Relaxed structures from a DFT study of interstitial Cr in BaTiO3 (R3m)

They can include metastable forms and reference structures, such as a clean host or a free molecule. Learned potentials proposed many of the starting structures, and made any amorphous part.

A periodic cell (Ba12CrO36Ti12, charge +4, atomic moments summing to 1.8 μB), relaxed in r2SCAN:
61
Lattice="-5.6797 6.5584 -4.6628 2.8399 8.198 4.6628 5.6797 6.5584 -4.6628" pbc="T T T"
O -1.418 12.249 -6.956
O -2.84 9.754 -6.897
O 2.851 9.84 -6.92
O 1.417 12.269 -6.936
O -0.005 14.669 -6.859
Ti 0.052 13.092 -5.882
Ti -2.839 8.222 -5.841
Ba 5.666 6.576 -4.671
O 2.847 6.493 -4.572
O -4.265 9.023 -4.553
O -1.4 9.002 -4.583
O 1.415 9.029 -4.611
O 4.268 9.045 -4.573
O -0.007 11.419 -4.595
Ba -2.843 11.492 -4.627
Ba 2.852 11.502 -4.633
O 1.453 13.85 -4.577
O -1.475 13.864 -4.555
O 2.788 16.337 -4.575
O -2.84 6.5 -4.542
Ba -0.015 15.93 -4.325
Ti 5.68 9.835 -3.653
Ti 0.004 9.824 -3.634
Ti -2.83 5.021 -3.466
Ti 2.838 14.801 -3.541
Ti 2.832 5.098 -3.375
Ba 5.684 13.537 -2.619
O -1.407 5.74 -2.289
O 1.42 5.718 -2.306
Ba -2.858 8.235 -2.303
O 0.015 8.161 -2.283
Ba 2.862 8.248 -2.304
O -1.471 10.662 -2.26
O 1.476 10.665 -2.262
Ba -0.002 13.09 -2.295
O 4.268 15.64 -2.293
Ba 2.819 18.02 -2.336
O -2.902 13.065 -2.234
O 2.906 13.067 -2.248
O -1.405 15.539 -2.186
O 1.428 15.519 -2.221
O 4.417 10.717 -2.134
O 6.952 10.709 -2.136
Ti -0.049 6.641 -1.261
Ti -2.678 11.545 -1.183
Ti 2.681 11.548 -1.184
Ti 5.673 16.503 -1.245
Cr 5.686 11.482 -1.086
O -1.43 7.412 -0.015
O 1.446 7.421 0.002
Ba 0.004 9.893 -0.021
O 4.408 12.197 -0.022
O 6.954 12.187 -0.022
O 1.453 12.293 0.047
Ba 2.858 14.777 -0.019
O 0.01 4.886 0.094
O 2.892 9.796 0.086
O -1.452 12.286 0.051
Ti 2.826 8.217 1.087
Ba 2.862 11.469 2.323
O 1.407 9.092 2.392

A periodic cell (Ba12CrO36Ti12, charge +2, atomic moments summing to 3.5 μB), relaxed in r2SCAN:
61
Lattice="-5.6797 6.5584 -4.6628 2.8399 8.198 4.6628 5.6797 6.5584 -4.6628" pbc="T T T"
O -2.844 9.756 -6.875
O 2.851 9.846 -6.912
O -1.421 12.257 -6.935
O 1.405 12.264 -6.93
O -0.005 14.662 -6.86
Ti 2.848 8.298 -5.892
Ti 0.022 13.063 -5.914
Ti -2.841 8.217 -5.833
Ba 5.669 6.575 -4.666
O 4.233 13.977 -4.665
O 2.849 6.524 -4.572
O -4.277 9.023 -4.554
O -1.402 9.005 -4.571
O 1.414 9.034 -4.596
O 4.272 9.044 -4.577
O -0.006 11.418 -4.583
Ba 2.856 11.495 -4.64
O -1.47 13.865 -4.555
O 1.467 13.853 -4.563
O 2.799 16.336 -4.563
O -2.846 6.508 -4.541
Ba 0.008 15.95 -4.345
Ti 0.007 9.823 -3.604
Ti 5.682 9.872 -3.598
Ti 2.846 14.769 -3.562
Ti -2.832 4.964 -3.527
Ti 2.841 5.036 -3.476
Ba 5.692 13.53 -2.624
O -1.397 5.742 -2.285
O 1.416 5.739 -2.288
Ba -2.861 8.224 -2.306
O 0.012 8.17 -2.28
Ba 2.868 8.236 -2.309
Ba -0.001 13.077 -2.296
O 4.278 15.646 -2.272
Ba 2.818 18.012 -2.342
O -1.471 10.67 -2.248
O 1.463 10.671 -2.25
O 4.302 10.678 -2.214
O 7.041 10.674 -2.209
O -2.887 13.086 -2.242
O 2.891 13.085 -2.248
O -1.41 15.538 -2.194
O 1.415 15.531 -2.202
Ti -0.016 6.593 -1.294
Ti -2.767 11.535 -1.204
Ti 2.768 11.527 -1.205
Cr 5.67 11.505 -1.089
Ba 2.832 4.924 0.028
O 1.461 7.425 0.003
Ba 0.001 9.889 -0.03
Ba 2.858 14.764 -0.023
O 0.009 4.903 0.076
O 2.887 9.795 0.095
O -1.431 12.289 0.057
O 1.42 12.297 0.056
O 4.304 12.276 0.065
O 7.043 12.269 0.065
Ti 2.844 8.213 1.089
Ba 2.868 11.471 2.326
O 1.412 9.098 2.4

A periodic cell (Ba12CrO36Ti12, charge +6), relaxed in r2SCAN:
61
Lattice="-5.6797 6.5584 -4.6628 2.8399 8.198 4.6628 5.6797 6.5584 -4.6628" pbc="T T T"
Ba 0.025 13.092 -9.268
Ba -0.012 9.844 -6.859
O 2.786 9.836 -6.946
O 1.237 12.311 -6.903
Ti -2.842 8.123 -5.57
Ti 0.154 13.103 -5.605
O 4.261 8.993 -4.714
O -2.873 6.572 -4.607
O -1.439 8.98 -4.622
O 1.416 8.987 -4.581
O 0.047 11.442 -4.564
Ba 2.859 11.444 -4.636
O 1.436 13.913 -4.627
Ba 0.026 16.349 -4.606
O 2.824 16.389 -4.569
O -4.245 8.935 -4.523
O -1.361 13.935 -4.514
O 1.442 18.821 -4.52
Ba -2.507 11.305 -4.028
Ti 0.215 9.781 -3.472
Ti 5.792 9.68 -3.354
Ti 2.836 14.791 -3.275
O 1.113 5.825 -2.802
Ba 2.932 8.302 -2.364
O 4.265 10.71 -2.404
Ba 5.759 13.079 -2.433
O -1.518 5.75 -2.253
O -0.023 8.204 -2.283
O 5.63 8.196 -2.284
O 1.447 10.638 -2.309
O 7.029 10.609 -2.275
O 2.828 13.143 -2.316
O -1.412 15.621 -2.273
O 1.375 15.629 -2.309
O 4.225 15.572 -2.311
Ba -2.892 8.171 -2.216
Ba 0.085 13.089 -2.205
O 2.411 3.722 -1.988
O 3.595 5.809 -2.009
O -1.382 10.636 -2.043
Cr 1.931 5.372 -1.478
Ti -0.294 6.705 -1.249
Ti 2.939 11.357 -1.226
Ti 5.817 16.39 -1.205
Ti -2.705 11.361 -0.902
O 0.515 4.828 -0.475
O 1.697 6.893 -0.503
O 2.866 9.847 -0.072
O 4.317 12.242 -0.068
O 5.725 14.709 -0.058
Ba 2.746 14.787 -0.117
Ba 0.07 9.81 0.049
O -1.339 7.333 0.065
O -1.452 12.293 0.126
O 1.339 12.327 0.103
Ti 5.681 13.102 0.799
Ti 0.02 12.998 1.202
Ti 3.087 8.149 1.329
Ba 2.723 11.338 2.244
O 1.372 8.99 2.291
O 2.842 6.639 2.402

A periodic cell (Ba12CrO36Ti12, charge +6, atomic moments summing to 1.8 μB), relaxed in r2SCAN:
61
Lattice="-5.6797 6.5584 -4.6628 2.8399 8.198 4.6628 5.6797 6.5584 -4.6628" pbc="T T T"
Ba 0.034 13.103 -9.244
O 2.789 9.836 -6.946
Ba -0.027 9.861 -6.864
O 1.249 12.316 -6.896
Ti -2.837 8.141 -5.581
Ti 0.144 13.104 -5.613
O 4.25 9.001 -4.709
O -2.878 6.591 -4.607
O -1.442 8.985 -4.621
O 1.414 8.994 -4.582
Ba 2.855 11.449 -4.63
O 0.05 11.452 -4.561
O 1.413 13.921 -4.624
Ba 0.017 16.353 -4.583
O 2.826 16.393 -4.576
O 1.462 18.815 -4.587
O -4.268 8.976 -4.54
O -1.409 13.928 -4.538
Ba -2.486 11.311 -4.027
Ti 0.208 9.791 -3.471
Ti 5.783 9.684 -3.322
Ti 2.837 14.796 -3.287
O 1.115 5.802 -2.783
O 4.26 10.7 -2.39
Ba 5.747 13.088 -2.426
O -1.513 5.739 -2.26
O -0.005 8.203 -2.286
O 5.627 8.195 -2.269
Ba 2.93 8.281 -2.349
O 1.447 10.637 -2.308
O 7.035 10.603 -2.266
O 2.821 13.144 -2.322
O -1.414 15.62 -2.269
O 1.373 15.633 -2.305
O 4.22 15.574 -2.32
Ba -2.893 8.177 -2.232
Ba 0.071 13.094 -2.199
O 2.498 3.659 -2.078
O 3.663 5.745 -2.113
O -1.373 10.631 -2.06
Cr 2.004 5.309 -1.541
Ti -0.308 6.713 -1.259
Ti 2.932 11.367 -1.207
Ti 5.804 16.392 -1.187
Ti -2.698 11.361 -0.921
O 0.523 4.932 -0.364
O 1.585 6.809 -0.391
O 2.847 9.845 -0.052
O 4.31 12.239 -0.075
O 5.72 14.713 -0.064
Ba 2.755 14.792 -0.12
O -1.367 7.348 0.049
Ba 0.066 9.82 0.056
O -1.446 12.29 0.123
O 1.345 12.329 0.105
Ti 5.721 13.084 0.763
Ti 0.017 12.996 1.206
Ti 3.076 8.16 1.355
O 1.376 8.996 2.303
Ba 2.736 11.34 2.268
O 2.848 6.639 2.413

A periodic cell (Ba12CrO36Ti12, charge +3, atomic moments summing to 2.7 μB), relaxed in r2SCAN:
61
Lattice="-5.6797 6.5584 -4.6628 2.8399 8.198 4.6628 5.6797 6.5584 -4.6628" pbc="T T T"
O -1.421 12.246 -6.958
O -2.84 9.747 -6.876
O 2.853 9.84 -6.92
O 1.417 12.262 -6.936
O -0.003 14.652 -6.862
Ti 2.838 8.3 -5.898
Ti 0.035 13.086 -5.887
Ti -2.853 8.224 -5.829
Ba 5.66 6.578 -4.667
O 2.848 6.522 -4.574
O -1.403 8.998 -4.576
O 1.416 9.033 -4.606
O 4.27 9.051 -4.575
O -0.007 11.416 -4.586
Ba 2.855 11.504 -4.632
O 1.451 13.85 -4.577
O -1.469 13.86 -4.559
O 2.802 16.328 -4.567
O -2.841 6.5 -4.541
O -4.268 9.022 -4.549
Ba -0.016 15.964 -4.34
Ti 0.002 9.819 -3.624
Ti 5.674 9.861 -3.628
Ti -2.835 5.01 -3.47
Ti 2.829 14.794 -3.534
Ti 2.831 5.083 -3.422
Ba 5.68 13.525 -2.606
O -1.403 5.736 -2.293
O 1.426 5.72 -2.314
Ba -2.863 8.235 -2.293
O 0.018 8.164 -2.281
Ba 2.874 8.245 -2.3
O -1.471 10.666 -2.256
O 1.475 10.667 -2.257
Ba 0 13.089 -2.289
O 2.892 13.08 -2.253
O 4.269 15.644 -2.285
Ba 2.809 18.023 -2.339
O 4.37 10.697 -2.174
O 6.997 10.693 -2.174
O -2.884 13.081 -2.246
O -1.406 15.536 -2.185
O 1.433 15.518 -2.223
Ti -0.044 6.63 -1.262
Ti 2.719 11.545 -1.188
Ti -2.715 11.552 -1.191
Cr 5.688 11.477 -1.084
Ba 2.833 4.935 0.026
O -1.423 7.403 -0.02
O 1.447 7.415 0
Ba 0 9.895 -0.022
O 4.368 12.226 0.008
O 7 12.22 0.007
O -1.447 12.286 0.049
O 1.451 12.29 0.045
Ba 2.859 14.773 -0.013
O 0.014 4.89 0.072
O 2.879 9.785 0.096
Ti 2.828 8.209 1.088
Ba 2.873 11.47 2.319
O 1.407 9.094 2.396

A periodic cell (Ba12CrO36Ti12, charge +6), relaxed in r2SCAN:
61
Lattice="-5.6797 6.5584 -4.6628 2.8399 8.198 4.6628 5.6797 6.5584 -4.6628" pbc="T T T"
O 1.521 12.295 -6.933
O 1.401 17.108 -6.896
O -1.265 11.702 -6.759
Ti 2.879 8.439 -5.83
Ti 0.346 12.955 -5.731
O 1.424 9.028 -4.684
O 1.372 13.977 -4.675
O 1.409 18.756 -4.656
O -2.779 6.582 -4.627
Ba 0.044 6.632 -4.603
O -1.403 9.064 -4.641
O 4.205 9.11 -4.621
O 0.04 11.49 -4.589
Ba 2.934 11.556 -4.646
O 4.254 13.958 -4.641
O 2.876 16.352 -4.593
Ba -2.944 11.305 -4.488
O 3.258 6.549 -3.945
Ti -0.166 9.857 -3.572
Ti 5.657 9.935 -3.631
Ti 2.953 14.884 -3.44
O 5.147 7.654 -2.408
Ba -2.824 8.19 -2.351
Ba 2.977 17.896 -2.36
O -2.78 3.294 -2.281
Ba 0.01 3.296 -2.328
O -1.213 5.79 -2.254
O -0.009 8.256 -2.297
Ba 2.558 8.831 -2.345
O -1.435 10.628 -2.31
O -2.851 13.002 -2.289
Ba -0.041 13.109 -2.342
Ba 5.691 13.129 -2.329
O 2.854 13.204 -2.293
O -1.36 15.503 -2.321
O 4.308 15.543 -2.273
O 1.421 15.585 -2.295
O 4.245 10.771 -2.239
O 1.402 10.902 -2.235
Cr 3.635 6.56 -2.148
O 1.959 6.054 -1.977
Ti -2.879 11.43 -1.267
Ti 2.817 11.704 -1.252
Ti 0.002 16.26 -1.283
Ti -0.097 6.749 -1.117
O 3.868 7.085 -0.475
Ba 5.608 9.705 -0.071
Ba -2.741 14.717 -0.071
Ba -0.014 9.938 0.007
O 1.301 2.43 0.11
O 0.038 4.913 0.055
O 1.329 7.476 0.135
O 2.846 9.798 0.145
O -1.328 12.339 0.064
O 1.468 12.378 0.067
O 4.262 12.425 0.053
Ti 5.722 12.741 1.044
Ti 0.05 13.141 1.022
Ti 2.617 8.308 1.199
O 5.6 11.398 2.323
O 1.423 9.02 2.455

A periodic cell (Ba12CrO36Ti12, charge +6, atomic moments summing to 1.8 μB), relaxed in r2SCAN:
61
Lattice="-5.6797 6.5584 -4.6628 2.8399 8.198 4.6628 5.6797 6.5584 -4.6628" pbc="T T T"
O 1.506 12.295 -6.928
O 1.403 17.122 -6.901
O -1.259 11.732 -6.778
Ti 2.868 8.434 -5.823
Ti 0.342 12.947 -5.713
O 1.433 9.029 -4.698
O 1.399 13.958 -4.663
O -2.792 6.58 -4.627
Ba 0.073 6.621 -4.607
O -1.413 9.052 -4.642
O 4.219 9.081 -4.618
O 0.02 11.488 -4.583
Ba 2.939 11.549 -4.645
O 2.887 16.332 -4.59
O 1.402 18.748 -4.642
Ba -2.933 11.33 -4.512
O 3.181 6.521 -3.99
Ti -0.186 9.857 -3.554
Ti 5.663 9.945 -3.625
Ti 2.976 14.864 -3.453
Ba 2.964 17.896 -2.357
O -2.774 3.289 -2.281
Ba 0.012 3.319 -2.311
O -1.235 5.792 -2.263
O 5.135 7.685 -2.299
Ba -2.827 8.193 -2.348
O -0.011 8.251 -2.308
Ba 2.545 8.847 -2.349
O -1.435 10.623 -2.313
O 4.25 10.765 -2.255
O -2.839 13.002 -2.258
Ba -0.039 13.114 -2.328
Ba 5.712 13.132 -2.312
O 2.864 13.198 -2.295
O -1.375 15.502 -2.33
O 4.322 15.54 -2.276
O 1.421 15.581 -2.286
Cr 3.611 6.565 -2.201
O 1.397 10.898 -2.24
O 1.85 6 -2.053
Ti 2.82 11.695 -1.255
Ti 0.029 16.27 -1.267
Ti -0.062 6.696 -1.18
Ti -2.884 11.449 -1.25
O 3.791 7.199 -0.419
Ba 5.629 9.714 -0.073
Ba -2.758 14.73 -0.05
O -1.349 7.398 0.031
Ba -0.004 9.94 0.003
O 4.249 12.382 0.036
O 1.302 2.426 0.125
O 0.035 4.912 0.051
O 1.401 7.45 0.118
O 2.842 9.842 0.146
O -1.335 12.33 0.068
O 1.463 12.387 0.061
Ti 5.68 12.737 1.046
Ti 0.04 13.133 1.02
Ti 2.721 8.366 1.219
O 5.598 11.388 2.339
O 1.441 9.009 2.417

A periodic cell (Ba12CrO36Ti12, charge +5, atomic moments summing to 0.9 μB), relaxed in r2SCAN:
61
Lattice="-5.6797 6.5584 -4.6628 2.8399 8.198 4.6628 5.6797 6.5584 -4.6628" pbc="T T T"
Ba -0.021 9.831 -6.984
O -2.85 9.775 -6.921
O 2.835 9.843 -6.916
O -1.427 12.264 -6.945
O 1.405 12.284 -6.937
O -0.015 14.704 -6.858
Ti 2.823 8.321 -5.908
Ti 0.059 13.113 -5.86
Ti -2.836 8.228 -5.844
Ba 0.006 6.588 -4.679
Ba 5.656 6.579 -4.671
O 4.227 13.987 -4.664
O 2.832 6.45 -4.566
O -4.275 9.03 -4.554
O -1.417 9.013 -4.587
O 1.403 9.027 -4.612
O 4.247 9.037 -4.574
O -0.017 11.427 -4.598
Ba 2.84 11.51 -4.632
O 1.436 13.849 -4.582
O -1.486 13.874 -4.551
O 2.763 16.354 -4.579
O -2.852 6.512 -4.541
Ba -0.012 15.921 -4.308
Ti 5.668 9.796 -3.662
Ti -0.007 9.835 -3.639
Ti -2.848 5.046 -3.459
Ti 2.856 14.811 -3.534
Ti 2.831 5.106 -3.312
Ba 5.688 13.553 -2.621
Ba 0.002 3.279 -2.329
O -1.418 5.747 -2.277
O 1.404 5.725 -2.282
Ba -2.859 8.237 -2.303
O -0.003 8.163 -2.278
Ba 2.842 8.247 -2.299
O -1.48 10.665 -2.258
O 1.451 10.664 -2.266
Ba -0.016 13.105 -2.295
O 4.244 15.642 -2.302
O 2.901 13.059 -2.236
O 1.41 15.533 -2.205
O -1.422 15.551 -2.184
O 4.427 10.74 -2.095
O 6.897 10.739 -2.091
Ti -0.058 6.652 -1.262
Ti -2.657 11.539 -1.165
Ti 2.625 11.543 -1.172
Cr 5.655 11.489 -1.075
O 1.441 7.44 0.007
Ba -0.006 9.894 -0.013
O 4.417 12.178 -0.047
O 6.906 12.165 -0.046
O -0.007 4.877 0.139
Ba 2.828 4.946 0.052
O 2.893 9.82 0.075
O -1.463 12.293 0.06
O 1.436 12.3 0.053
Ti 2.82 8.238 1.092
O 2.753 6.494 2.445
O 1.399 9.104 2.39

A periodic cell (Ba12CrO36Ti12, charge +3, atomic moments summing to 2.7 μB), relaxed in r2SCAN:
61
Lattice="-5.6797 6.5584 -4.6628 2.8399 8.198 4.6628 5.6797 6.5584 -4.6628" pbc="T T T"
O -2.737 9.822 -6.97
Ba 0.062 9.837 -6.975
O 2.917 9.903 -6.86
O 1.352 12.341 -6.902
Ti -0.054 13.046 -5.909
O 4.246 9.127 -4.706
Ba -2.835 11.437 -4.684
Ba 0.06 16.36 -4.692
O -2.8 6.541 -4.587
O 2.88 6.589 -4.639
O -1.431 9.003 -4.59
O 1.346 9.071 -4.564
O -0.106 11.493 -4.619
O 1.397 14.037 -4.568
O 4.201 13.975 -4.573
O 2.835 16.419 -4.597
O 1.441 18.893 -4.628
Ba 2.437 11.719 -4.356
Ti 2.875 14.824 -3.585
Ti -0.022 9.763 -3.545
Ti 5.825 9.752 -3.43
Ba 2.857 8.231 -2.366
Ba 5.668 13.073 -2.364
O 1.379 5.758 -2.279
O 4.261 5.77 -2.313
Ba -2.818 8.14 -2.29
O -0.036 8.166 -2.28
O 5.644 8.22 -2.341
O -1.47 10.655 -2.255
O 4.207 10.677 -2.29
O 7.086 10.65 -2.325
O -2.835 13.074 -2.291
Ba -0.012 13.127 -2.318
O -1.352 15.511 -2.304
O 4.292 15.621 -2.267
O -1.448 5.642 -2.176
O 1.395 10.67 -2.222
O 2.826 13.103 -2.204
O 1.44 15.6 -2.224
Ti 0.145 6.614 -1.204
Ti -2.766 11.481 -1.234
Ti 2.871 11.458 -1.249
Ti 5.715 16.225 -1.218
Ti 0.127 16.345 -1.196
Cr -1.424 4.085 -1.119
O 1.386 2.472 0.042
O -0.121 4.865 -0.032
O 1.403 7.33 0.028
O 4.212 7.372 0.021
O 2.856 9.746 0.03
Ba 0.044 9.83 0.011
O 4.365 12.312 0.023
Ba 2.894 14.705 0.014
Ba -2.791 14.756 -0.027
O -1.378 12.301 0.053
O 1.418 12.303 0.108
Ti 0.034 13.102 1.041
Ti 2.92 8.139 1.093
Ti 5.793 13.058 1.078
Ba 3.245 11.251 2.057
O 1.401 9.019 2.375

A periodic cell (Ba12CrO36Ti12, charge +2, atomic moments summing to 3.5 μB), relaxed in r2SCAN:
61
Lattice="-5.6797 6.5584 -4.6628 2.8399 8.198 4.6628 5.6797 6.5584 -4.6628" pbc="T T T"
O -2.862 9.809 -6.913
Ba -0.044 9.848 -6.937
O -1.348 12.25 -6.9
O 0.075 14.727 -6.904
O 2.805 9.832 -6.832
O 1.431 12.32 -6.85
Ti 0.083 13.072 -5.852
Ba -2.811 11.485 -4.657
O 2.839 6.474 -4.6
Ba 0.003 6.561 -4.622
O -1.399 9.03 -4.558
O 4.339 9.044 -4.601
O -4.265 9.064 -4.576
Ba 2.858 11.446 -4.616
O 2.708 16.398 -4.554
O -2.861 6.586 -4.548
O 1.407 9.022 -4.51
O 0.014 11.453 -4.537
O 1.391 13.918 -4.537
O 4.168 13.992 -4.523
Ti 0.018 9.817 -3.563
Ti 5.752 9.83 -3.568
Ti -2.838 4.982 -3.54
Ti 2.774 14.698 -3.525
Ba 3.206 7.975 -2.582
Ba -2.811 8.213 -2.283
O 7.072 10.696 -2.265
Ba -0.01 13.073 -2.266
Ba 5.655 13.154 -2.33
O -1.401 5.78 -2.223
O 1.39 5.755 -2.246
O 0.023 8.23 -2.173
O 1.393 10.619 -2.168
O -1.513 10.706 -2.186
O 4.202 10.678 -2.236
O 2.793 13.097 -2.22
O -1.445 15.572 -2.25
O 1.348 15.581 -2.209
O 4.221 15.601 -2.174
Ti 0.019 6.451 -1.197
Ti -2.926 11.456 -1.227
Ti 2.908 11.501 -1.189
Ti 0.017 16.388 -1.205
Ti 5.676 16.383 -1.216
Cr 1.434 9.005 -1.062
Ba 5.651 9.799 0.012
Ba -2.816 14.738 0.008
O 0.011 4.936 0.077
O 1.405 7.42 0.065
O 4.203 7.398 0.103
O 2.784 9.822 0.075
O 1.34 12.338 0.133
O 4.238 12.275 0.081
O 7.034 12.292 0.072
O -1.463 12.404 0.139
Ba -0.431 10.075 0.315
Ti 5.682 13.037 1.099
Ti 2.918 8.135 1.225
Ba 2.805 11.451 2.338
O 2.788 6.575 2.402
O 1.35 9.046 2.414

A periodic cell (Ba12CrO36Ti12, charge +5, atomic moments summing to 0.9 μB), relaxed in r2SCAN:
61
Lattice="-5.6797 6.5584 -4.6628 2.8399 8.198 4.6628 5.6797 6.5584 -4.6628" pbc="T T T"
O -2.737 9.817 -6.969
O -1.408 12.323 -6.975
O 1.393 12.313 -6.906
O 2.992 9.95 -6.787
Ti -0.055 13.026 -5.916
O 4.237 9.222 -4.759
Ba -2.83 11.441 -4.689
Ba 0.07 16.358 -4.686
O -2.811 6.556 -4.583
O 2.87 6.588 -4.621
O -1.423 8.997 -4.596
O 1.381 9.076 -4.587
O -0.1 11.481 -4.623
O 4.221 13.929 -4.599
O 1.41 14.031 -4.575
O 2.86 16.4 -4.606
O 1.439 18.89 -4.623
Ba 2.415 11.734 -4.336
Ti -0.027 9.772 -3.57
Ti 2.871 14.819 -3.612
Ti 5.839 9.735 -3.353
Ba -2.814 8.164 -2.3
O -0.028 8.177 -2.288
Ba 2.853 8.22 -2.348
O 5.652 8.198 -2.337
O 7.092 10.648 -2.323
O -1.46 10.66 -2.265
O 4.23 10.668 -2.329
O -2.834 13.079 -2.29
Ba 0.001 13.126 -2.328
Ba 5.683 13.083 -2.346
O -1.351 15.51 -2.309
O 4.281 15.605 -2.281
Ba 2.882 18.026 -2.33
O 1.334 5.744 -2.243
O 1.408 10.667 -2.212
O 2.836 13.092 -2.185
O 1.44 15.596 -2.234
O -1.451 5.542 -2.116
Ti -2.754 11.49 -1.254
Ti 2.879 11.453 -1.256
Ti 0.163 6.697 -1.182
Ti 5.643 16.175 -1.198
Ti 0.136 16.358 -1.223
Cr -1.422 4.091 -1.114
O -0.205 4.829 -0.084
O 1.337 2.503 0.043
O 1.408 7.339 0.041
O 4.229 7.362 0.021
O 2.874 9.741 0.026
Ba 0.05 9.845 0.005
O 4.369 12.304 0.022
Ba 2.877 14.699 0.012
Ba -2.808 14.764 -0.041
O -1.395 12.3 0.051
O 1.395 12.312 0.159
Ti -0.037 13.144 0.993
Ti 2.963 8.146 1.094
Ti 5.793 13.03 1.077
Ba 3.242 11.248 2.036
O 1.383 9.076 2.411

A periodic cell (Ba26CrO78Ti26, charge +4, atomic moments summing to 1.8 μB), relaxed in r2SCAN:
131
Lattice="-2.8399 11.4772 -4.6628 -8.5196 -1.6396 -9.3255 -5.6797 6.5584 9.3255" pbc="T T T"
O -9.896 4.143 -11.541
O -9.974 9.047 -11.531
Ti -11.274 9.914 -10.5
Ba -8.515 -1.573 -9.3
Ba -8.517 8.246 -9.285
O -8.509 3.281 -9.211
O -9.945 5.773 -9.224
O -11.361 8.196 -9.207
O -12.818 10.68 -9.223
O -9.961 10.685 -9.23
O -14.208 13.108 -9.197
Ti -8.515 1.695 -8.231
Ti -11.369 6.596 -8.226
Ti -8.56 11.567 -8.227
Ba -5.676 10.306 -7.261
Ba -11.391 9.89 -6.965
O -8.529 -0.027 -6.875
O -9.958 2.511 -6.876
O -7.088 2.477 -6.901
O -11.351 4.931 -6.875
Ba -8.519 4.944 -6.941
O -12.778 7.434 -6.879
O -9.878 7.412 -6.889
O -8.49 9.821 -6.871
O -12.761 12.331 -6.867
O -9.965 12.322 -6.897
O -5.68 4.904 -6.843
O -6.945 7.466 -6.764
Ti -5.7 3.25 -5.92
Ti -11.356 3.327 -5.897
Ti -11.371 13.142 -5.894
Ti -8.69 8.298 -5.809
Cr -5.674 8.234 -5.705
O -6.952 8.94 -4.657
O -4.339 -0.738 -4.599
O -5.717 1.638 -4.569
Ba -8.551 1.676 -4.64
Ba -11.362 6.599 -4.636
O -4.403 8.946 -4.641
O -9.879 9.047 -4.566
Ba -14.182 11.507 -4.633
Ba -8.517 11.547 -4.634
O -15.664 13.955 -4.563
O -9.948 4.135 -4.539
O -7.171 4.054 -4.514
O -4.183 4.058 -4.501
O -8.495 6.526 -4.532
O -12.71 9.077 -4.536
O -5.681 11.44 -4.535
O -11.336 11.47 -4.533
O -12.828 13.963 -4.538
O -9.903 13.973 -4.54
Ba -5.684 6.091 -4.292
Ti -8.595 4.922 -3.536
Ti -2.769 4.925 -3.538
Ti -11.431 9.928 -3.491
Ti -14.122 14.833 -3.505
Ti -5.672 10.04 -3.31
Ba -11.348 3.312 -2.308
Ba -14.173 8.236 -2.298
Ba -8.512 8.207 -2.287
Ba -2.85 8.215 -2.282
O -7.096 10.663 -2.259
O -4.264 10.654 -2.265
Ba -11.355 13.162 -2.324
Ba -5.673 13.207 -2.279
O -4.257 0.929 -2.236
O -8.543 3.262 -2.197
Ba -5.691 3.262 -2.248
O -2.812 3.325 -2.186
O -12.763 5.77 -2.23
O -9.97 5.761 -2.22
O -11.341 8.186 -2.218
O -5.684 8.187 -2.213
O -12.756 10.701 -2.224
O -9.891 10.703 -2.196
O -14.201 13.106 -2.206
O -8.507 13.103 -2.189
O -12.783 15.597 -2.242
O -7.078 5.759 -2.144
O -4.279 5.767 -2.137
Ti -2.818 1.77 -1.193
Ti -11.354 6.606 -1.227
Ti -5.682 6.603 -1.153
Ti -14.241 11.533 -1.212
Ti -8.567 11.549 -1.177
Ba -8.507 4.944 0.01
Ba -11.359 9.852 0.027
Ba -8.502 14.824 0.04
O -4.264 2.507 0.128
O -1.415 2.503 0.121
O -11.373 4.89 0.122
Ba -2.836 4.969 0.051
O -12.811 7.413 0.103
O -9.915 7.409 0.094
O -7.111 7.426 0.134
O -4.234 7.431 0.133
O -8.516 9.836 0.119
Ba -5.682 9.869 0.072
O -9.931 12.344 0.131
O -7.082 12.317 0.111
O -12.759 12.353 0.145
O -11.356 14.759 0.146
O -5.675 4.923 0.159
Ti -5.671 3.327 1.112
Ti -8.523 8.233 1.089
Ti -11.367 13.121 1.057
Ti -5.676 13.129 1.083
Ba -11.35 6.589 2.332
O -7.134 4.127 2.448
O -8.523 6.546 2.42
Ba -5.666 6.601 2.369
O -9.97 9.038 2.436
Ba -8.522 11.495 2.387
O -7.166 13.961 2.442
O -4.244 4.145 2.467
O -7.069 9.072 2.455
O -5.679 11.487 2.457
O -8.556 16.374 2.463
O -10.091 14.025 2.577
Ti -8.482 4.977 3.395
Ti -5.67 9.87 3.423
Ti -8.346 14.847 3.525
Ba -8.507 8.275 4.649
O -7.056 5.822 4.709
O -4.273 5.796 4.785
O -5.647 8.224 4.775
O -7.084 10.701 4.794
O -8.543 13.094 4.796
Ti -5.605 6.648 5.759
O -7.112 7.491 7.11
